Relaxed structures: Sn2GeSi

In Sn2GeSi, one Sn atom in 14 (next to 1 Ge and 3 Si) was replaced by Ga, In or Bi. All runs used one cell of 28 atoms, in which the atoms and the lattice relaxed.

Ga substituting for Sn (next to 1 Ge and 3 Si) in Sn2GeSi (R3m), 1 in 14, relaxed in PBEsol (GPAW):
{"group": "R3", "cell": {"a": 11.23, "c": 20.895}, "sites": [["Ga", "3a", 0, 0, 0.2526], ["Ge", "3a", 0, 0, 0.1335], ["Ge", "9b", 0.0483, 0.8091, 0.7919], ["Ge", "9b", 0.1426, 0.4287, 0.1257], ["Si", "3a", 0, 0, 0.6243], ["Si", "9b", 0.0448, 0.8189, 0.2892], ["Si", "9b", 0.1434, 0.4287, 0.6247], ["Sn", "3a", 0, 0, 0.7482], ["Sn", "9b", 0.0472, 0.8095, 0.4132], ["Sn", "9b", 0.0486, 0.8073, 0.9182], ["Sn", "9b", 0.1433, 0.4256, 0.252], ["Sn", "9b", 0.146, 0.4333, 0.7488]]}

In substituting for Sn (next to 1 Ge and 3 Si) in Sn2GeSi (R3m), 1 in 14, relaxed in PBEsol (GPAW):
{"group": "R3", "cell": {"a": 11.286, "c": 20.986}, "sites": [["Ge", "3a", 0, 0, 0.8722], ["Ge", "9b", 0.0479, 0.2378, 0.5416], ["Ge", "9b", 0.1437, 0.716, 0.8739], ["In", "3a", 0, 0, 0.7474], ["Si", "3a", 0, 0, 0.3754], ["Si", "9b", 0.0459, 0.2382, 0.0423], ["Si", "9b", 0.1439, 0.7144, 0.3757], ["Sn", "3a", 0, 0, 0.2516], ["Sn", "9b", 0.0465, 0.2355, 0.9188], ["Sn", "9b", 0.0489, 0.2383, 0.4154], ["Sn", "9b", 0.1408, 0.7125, 0.7478], ["Sn", "9b", 0.1417, 0.7151, 0.2524]]}

Bi substituting for Sn (next to 1 Ge and 3 Si) in Sn2GeSi (R3m), 1 in 14, relaxed in PBEsol (GPAW):
{"group": "R3", "cell": {"a": 11.363, "c": 21.18}, "sites": [["Bi", "3a", 0, 0, 0.7492], ["Ge", "3a", 0, 0, 0.8805], ["Ge", "9b", 0.0483, 0.2388, 0.5417], ["Ge", "9b", 0.1429, 0.7136, 0.8749], ["Si", "3a", 0, 0, 0.3744], ["Si", "9b", 0.048, 0.2383, 0.0414], ["Si", "9b", 0.1361, 0.7164, 0.3726], ["Sn", "3a", 0, 0, 0.2515], ["Sn", "9b", 0.0454, 0.2363, 0.416], ["Sn", "9b", 0.0491, 0.2413, 0.9189], ["Sn", "9b", 0.1434, 0.7147, 0.2502], ["Sn", "9b", 0.1445, 0.7143, 0.7491]]}
